Tetragonal Li2Ag3 from first principles

The starting structure is that of Ag (Fm-3m), with 2/5 of the Ag replaced by Li in one ordered arrangement.

PBEsol: plane-wave DFT (VASP), gave the structure
MACE-MPA-0: machine-learned potential, relaxed for itself

Computing times, on virtual CPUs of a shared server
Method | k-points | One run
PBEsol (VASP) | 11×11×11 | 3 min on 1 CPU
r2SCAN (VASP) | 11×11×11 | 12 min on 1 CPU
MACE-MPA-0 | n/a | under 1 s on 1 CPU
One run is the wall time to compute the 5-atom cell from scratch, at fixed geometry with those k-points, plus any analysis of its bands, orbitals and charges, which differs between methods.

A machine-learned potential finds that this structure, once disturbed, distorts and gains at least 7 meV per atom. The density of states is a broadened average over interpolated bands, and can be 20% or more from the value at the Fermi level itself. The k-mesh alone can make changes of about 3% in the density of states, so its trend here is hardly resolved. A review of the runs doubts the density of states, as the k-mesh, or the interpolation on it, may be too coarse.

Property | Method and value
Formation energy (eV/atom) | PBEsol gives −0.153, MACE-MPA-0 gives −0.186
Volume per atom (Å³) | PBEsol gives 15.39, MACE-MPA-0 gives 16.57
Density of states at E_F (states/eV per atom) | PBEsol gives 0.29
Highest phonon at Γ (cm⁻¹) | PBEsol gives 356, MACE-MPA-0 gives 312

It has no band gap in PBEsol, and the states at the Fermi level are mainly Ag p and Ag d.

At 0 K, PBEsol finds no imaginary vibration at the zone centre, though MACE-MPA-0 finds almost no stiffness against one strain.

Tetragonal, I4/mmm (No. 139), with a = 3.211 Å, c = 14.926 Å
Li 4e (0, 0, 0.3993)
Ag 2a (0, 0, 0), 4e (0, 0, 0.1947)